Relaxed structures: SrTiO3

Films of SrTiO3 with (100) faces were cut to different thicknesses. Each has the bulk's composition, and bare surfaces. The in-plane lattice was held at the bulk's, and all atoms relaxed.

SrTiO3 (I4/mcm), relaxed in LDA (Quantum ESPRESSO):
{"group": "I4/mcm", "cell": {"a": 5.426, "c": 7.737}, "sites": [["O", "4a", 0, 0, 0.25], ["O", "8h", 0.2222, 0.2778, 0], ["Sr", "4b", 0, 0.5, 0.25], ["Ti", "4c", 0, 0, 0]]}

The (100) surface of SrTiO3 (I4/mcm), 5.4 Å film, relaxed in LDA (Quantum ESPRESSO):
20
Lattice="5.4264 0 0 0 7.7373 0 0 0 18.1597" pbc="T T F"
O 4.133 0 6.786
O 1.294 3.869 6.786
Sr 0 1.934 7.453
Sr 0 5.803 7.453
Ti 2.922 0 8.056
O 2.713 1.934 8.06
Ti 2.505 3.869 8.056
O 2.713 5.803 8.06
O 1.007 0 8.455
O 4.419 3.869 8.455
O 3.72 0 9.705
O 1.706 3.869 9.705
Ti 0.208 0 10.104
O 0 1.934 10.1
Ti 5.218 3.869 10.104
O 0 5.803 10.1
Sr 2.713 1.934 10.707
Sr 2.713 5.803 10.707
O 1.419 0 11.374
O 4.007 3.869 11.374

The (100) surface of SrTiO3 (I4/mcm), 8.2 Å film, relaxed in LDA (Quantum ESPRESSO):
30
Lattice="5.4264 0 0 0 7.7373 0 0 0 20.8814" pbc="T T F"
O 4.312 0 6.738
O 1.114 3.869 6.738
Sr 0 1.934 7.713
O 2.713 1.934 7.749
Sr 0 5.803 7.713
O 2.713 5.803 7.749
Ti 2.927 0 7.799
Ti 2.5 3.869 7.799
O 1.095 0 8.826
O 4.331 3.869 8.826
O 3.83 0 9.372
O 1.597 3.869 9.372
Ti 0 0 10.441
O 0 1.934 10.441
Sr 2.713 1.934 10.441
Ti 0 3.869 10.441
O 0 5.803 10.441
Sr 2.713 5.803 10.441
O 1.597 0 11.51
O 3.83 3.869 11.51
O 4.331 0 12.055
O 1.095 3.869 12.055
Ti 2.5 0 13.083
O 2.713 1.934 13.132
Ti 2.927 3.869 13.083
O 2.713 5.803 13.132
Sr 0 1.934 13.169
Sr 0 5.803 13.169
O 1.114 0 14.144
O 4.312 3.869 14.144

The (100) surface of SrTiO3 (I4/mcm), 10.9 Å film, relaxed in LDA (Quantum ESPRESSO):
40
Lattice="5.4264 0 0 0 7.7373 0 0 0 23.6031" pbc="T T F"
O 4.336 0 6.737
O 1.091 3.869 6.737
Sr 0 1.934 7.707
Sr 0 5.803 7.707
Ti 2.96 0 7.811
O 2.713 1.934 7.755
Ti 2.467 3.869 7.811
O 2.713 5.803 7.755
O 1.114 0 8.824
O 4.312 3.869 8.824
O 3.85 0 9.375
O 1.576 3.869 9.375
Ti 0.114 0 10.411
O 0 1.934 10.431
Ti 5.313 3.869 10.411
O 0 5.803 10.431
Sr 2.713 1.934 10.481
Sr 2.713 5.803 10.481
O 1.549 0 11.598
O 3.877 3.869 11.598
O 4.262 0 12.005
O 1.164 3.869 12.005
Sr 0 1.934 13.122
Sr 0 5.803 13.122
Ti 2.827 0 13.192
O 2.713 1.934 13.173
Ti 2.599 3.869 13.192
O 2.713 5.803 13.173
O 1.137 0 14.228
O 4.289 3.869 14.228
O 3.827 0 14.779
O 1.599 3.869 14.779
Ti 0.247 0 15.792
O 0 1.934 15.848
Ti 5.18 3.869 15.792
O 0 5.803 15.848
Sr 2.713 1.934 15.896
Sr 2.713 5.803 15.896
O 1.623 0 16.866
O 3.804 3.869 16.866
